Relaxed structures: MoC

In MoC, one Mo atom in 18 was replaced by V, Cr or Ta. All runs used one cell of 36 atoms, in which the atoms and the lattice relaxed.

V substituting for Mo in MoC (P-6m2), 1 in 18, relaxed in r2SCAN:
{"group": "R3m", "cell": {"a": 8.716, "c": 16.869}, "sites": [["C", "9b", 0.2202, 0.1101, 0.2503], ["C", "9b", 0.2204, 0.1102, 0.4163], ["C", "9b", 0.222, 0.111, 0.0834], ["C", "9b", 0.2221, 0.4442, 0.2499], ["C", "9b", 0.2221, 0.4443, 0.4166], ["C", "9b", 0.2222, 0.1111, 0.9168], ["Mo", "3a", 0, 0, 0.0002], ["Mo", "3a", 0, 0, 0.168], ["Mo", "3a", 0, 0, 0.4985], ["Mo", "3a", 0, 0, 0.6664], ["Mo", "3a", 0, 0, 0.8335], ["Mo", "18c", 0.0001, 0.333, 0.1667], ["Mo", "18c", 0.0001, 0.3325, 0.3333], ["V", "3a", 0, 0, 0.3333]]}

V substituting for Mo in MoC (P-6m2), 1 in 18, relaxed in PBEsol:
{"group": "R3m", "cell": {"a": 8.655, "c": 16.803}, "sites": [["C", "9b", 0.22, 0.11, 0.5837], ["C", "9b", 0.2202, 0.1101, 0.7496], ["C", "9b", 0.222, 0.111, 0.4167], ["C", "9b", 0.2221, 0.4443, 0.75], ["C", "9b", 0.2221, 0.4443, 0.5832], ["C", "9b", 0.2222, 0.1111, 0.2501], ["Mo", "3a", 0, 0, 0.1668], ["Mo", "3a", 0, 0, 0.3335], ["Mo", "3a", 0, 0, 0.5013], ["Mo", "3a", 0, 0, 0.832], ["Mo", "3a", 0, 0, 0.9998], ["Mo", "18c", 0.0001, 0.3325, "2/3"], ["Mo", "18c", 0.0001, 0.333, 0.5], ["V", "3a", 0, 0, 0.6667]]}

Cr substituting for Mo in MoC (P-6m2), 1 in 18, relaxed in r2SCAN:
{"group": "R3m", "cell": {"a": 8.704, "c": 16.84}, "sites": [["C", "9b", 0.2184, 0.1092, 0.2516], ["C", "9b", 0.2185, 0.1093, 0.4151], ["C", "9b", 0.2219, 0.111, 0.0835], ["C", "9b", 0.222, 0.111, 0.5831], ["C", "9b", 0.222, 0.4441, 0.4167], ["C", "9b", 0.2221, 0.4441, 0.5834], ["Cr", "3a", 0, 0, 0.3333], ["Mo", "3a", 0, 0, 0.0003], ["Mo", "3a", 0, 0, 0.1682], ["Mo", "3a", 0, 0, 0.4983], ["Mo", "3a", 0, 0, 0.6664], ["Mo", "3a", 0, 0, 0.8334], ["Mo", "18c", 0.0006, 0.3334, 0.1667], ["Mo", "18c", 0.0016, 0.3349, 0]]}

Cr substituting for Mo in MoC (P-6m2), 1 in 18, relaxed in PBEsol:
{"group": "R3m", "cell": {"a": 8.644, "c": 16.774}, "sites": [["C", "9b", 0.2181, 0.1091, 0.2516], ["C", "9b", 0.2182, 0.1091, 0.4151], ["C", "9b", 0.2219, 0.111, 0.5831], ["C", "9b", 0.2219, 0.111, 0.0835], ["C", "9b", 0.222, 0.4441, 0.5834], ["C", "9b", 0.2221, 0.4441, 0.4167], ["Cr", "3a", 0, 0, 0.3333], ["Mo", "3a", 0, 0, 0.0002], ["Mo", "3a", 0, 0, 0.1681], ["Mo", "3a", 0, 0, 0.4985], ["Mo", "3a", 0, 0, 0.6665], ["Mo", "3a", 0, 0, 0.8334], ["Mo", "18c", 0, 0.3318, 0.3333], ["Mo", "18c", 0.0006, 0.3334, 0.1667]]}

Ta substituting for Mo in MoC (P-6m2), 1 in 18, relaxed in r2SCAN:
{"group": "R3m", "cell": {"a": 8.749, "c": 16.937}, "sites": [["C", "9b", 0.2211, 0.4423, 0.4182], ["C", "9b", 0.2212, 0.4425, 0.2484], ["C", "9b", 0.2217, 0.1109, 0.25], ["C", "9b", 0.2219, 0.111, 0.0833], ["C", "9b", 0.222, 0.444, 0.5835], ["C", "9b", 0.2222, 0.4444, 0.0832], ["Mo", "3a", 0, 0, 0.0001], ["Mo", "3a", 0, 0, 0.1667], ["Mo", "3a", 0, 0, 0.3332], ["Mo", "3a", 0, 0, 0.4997], ["Mo", "3a", 0, 0, 0.8336], ["Mo", "18c", 0, 0.3339, 0.8333], ["Mo", "18c", 0.0003, 0.3347, 0.6667], ["Ta", "3a", 0, 0, 0.6667]]}

Ta substituting for Mo in MoC (P-6m2), 1 in 18, relaxed in PBEsol:
{"group": "R3m", "cell": {"a": 8.689, "c": 16.871}, "sites": [["C", "9b", 0.221, 0.4419, 0.4182], ["C", "9b", 0.2211, 0.4421, 0.2485], ["C", "9b", 0.2217, 0.1108, 0.25], ["C", "9b", 0.2219, 0.111, 0.0833], ["C", "9b", 0.222, 0.444, 0.5835], ["C", "9b", 0.2222, 0.4444, 0.0833], ["Mo", "3a", 0, 0, 0.0001], ["Mo", "3a", 0, 0, 0.1667], ["Mo", "3a", 0, 0, 0.3333], ["Mo", "3a", 0, 0, 0.4997], ["Mo", "3a", 0, 0, 0.8336], ["Mo", "18c", 0.0001, 0.3339, 0.8333], ["Mo", "18c", 0.0002, 0.3346, 0.6667], ["Ta", "3a", 0, 0, 0.6667]]}
